Relaxed structures: Sn3GeO8

In Sn3GeO8, one O atom in 16 (site 3 of 3) was replaced by N, F or As. All runs used one cell of 24 atoms, in which the atoms and the lattice relaxed.

N substituting for O (site 3 of 3) in Sn3GeO8 (Immm), 1 in 16, spin-polarized, relaxed in PBEsol (GPAW):
24
Lattice="0 -6.2776 0 -4.691 0 -4.691 4.7083 0 -4.7081" pbc="T T T"
Sn -2.329 -3.139 -7.037
O 1.49 -4.607 -6.167
O 1.49 -1.671 -6.167
N -0.968 0 -5.677
O -0.912 -3.139 -5.62
Sn -4.69 -4.709 -4.69
Sn 0.014 -4.694 -4.695
Sn -4.69 -1.569 -4.69
Sn 0.014 -1.584 -4.695
O 0.935 -3.139 -3.773
O -3.764 0 -3.764
O -3.739 -3.139 -3.739
O 0.969 0 -3.739
O 3.232 -4.8 -3.252
O 3.232 -1.478 -3.252
O -1.459 -4.607 -3.219
O -1.459 -1.671 -3.219
Ge 2.331 0 -2.377
Ge -2.343 -3.139 -2.343
Sn -2.337 0 -2.337
O 1.456 -4.799 -1.476
O 1.456 -1.478 -1.476
O -0.948 -3.139 -0.948
O -0.916 0 -0.917

F substituting for O (site 3 of 3) in Sn3GeO8 (Immm), 1 in 16, relaxed in PBEsol (GPAW):
24
Lattice="0 -6.3139 0 -4.7764 0 -4.7762 4.7032 0 -4.7029" pbc="T T T"
O -1.548 -4.856 -7.997
O -1.548 -1.458 -7.997
Sn -2.38 -3.157 -7.082
O -3.294 -4.856 -6.251
O -3.294 -1.458 -6.251
O 1.411 -4.648 -6.207
O 1.411 -1.666 -6.207
O -0.949 -3.157 -5.651
F -0.986 0 -5.69
Sn 0.018 -4.673 -4.685
Sn 0.018 -1.641 -4.685
O -3.817 -3.157 -3.817
O -3.839 0 -3.838
O 0.885 0 -3.818
O 0.958 -3.157 -3.745
O -1.504 -4.648 -3.293
O -1.504 -1.665 -3.293
Ge 2.216 0 -2.487
Ge -2.396 -3.157 -2.396
Sn -2.394 0 -2.394
O -0.974 -3.157 -0.975
O -0.947 0 -0.947
Sn -0.005 -4.741 -0.005
Sn -0.005 -1.573 -0.005

As substituting for O (site 3 of 3) in Sn3GeO8 (Immm), 1 in 16, spin-polarized, relaxed in PBEsol (GPAW):
24
Lattice="0 -6.3464 0 -4.7644 0 -4.7694 4.9241 0 -4.9281" pbc="T T T"
O 1.119 -3.173 -8.653
O 0.928 0 -8.6
Sn 2.577 0 -7.271
Sn -2.31 -3.173 -7.178
O 1.704 -4.656 -6.368
O 1.704 -1.691 -6.368
O -3.231 -4.707 -6.189
O -3.231 -1.639 -6.189
O -0.772 -3.173 -5.848
O 4.012 0 -5.777
As -1.961 0 -5.507
Sn 0.181 -4.742 -4.882
Sn 0.181 -1.604 -4.882
Sn -4.717 -4.709 -4.786
Sn -4.717 -1.638 -4.786
O 1.022 -3.173 -3.885
O 1.203 0 -3.91
O 3.41 -4.692 -3.556
O 3.41 -1.654 -3.556
O -1.453 -4.66 -3.257
O -1.453 -1.686 -3.257
Ge 2.801 0 -3.068
Ge -2.338 -3.173 -2.377
O -0.916 -3.173 -0.989
